Relaxed structures: NbW3CN3

In NbW3CN3, every Nb atom was replaced by V or Ta. Each began in the structure of NbW3CN3, and the atoms and the lattice relaxed within its symmetry.

TaW3CN3 (P3m1), relaxed in PBEsol (VASP):
{"group": "P3m1", "cell": {"a": 2.891, "c": 11.414}, "sites": [["C", "1a", 0, 0, 0.0062], ["N", "1a", 0, 0, 0.251], ["N", "1a", 0, 0, 0.499], ["N", "1a", 0, 0, 0.7445], ["Ta", "1b", "1/3", "2/3", 0.8756], ["W", "1b", "1/3", "2/3", 0.1256], ["W", "1b", "1/3", "2/3", 0.3754], ["W", "1b", "1/3", "2/3", 0.6227]]}

VW3CN3 (P3m1), held on the lattice of NbW3CN3, relaxed in PBEsol (VASP):
{"group": "P3m1", "cell": {"a": 2.891, "c": 11.407}, "sites": [["C", "1a", 0, 0, 0.9958], ["N", "1a", 0, 0, 0.2481], ["N", "1a", 0, 0, 0.5038], ["N", "1a", 0, 0, 0.7527], ["V", "1b", "1/3", "2/3", 0.8758], ["W", "1b", "1/3", "2/3", 0.118], ["W", "1b", "1/3", "2/3", 0.375], ["W", "1b", "1/3", "2/3", 0.6308]]}
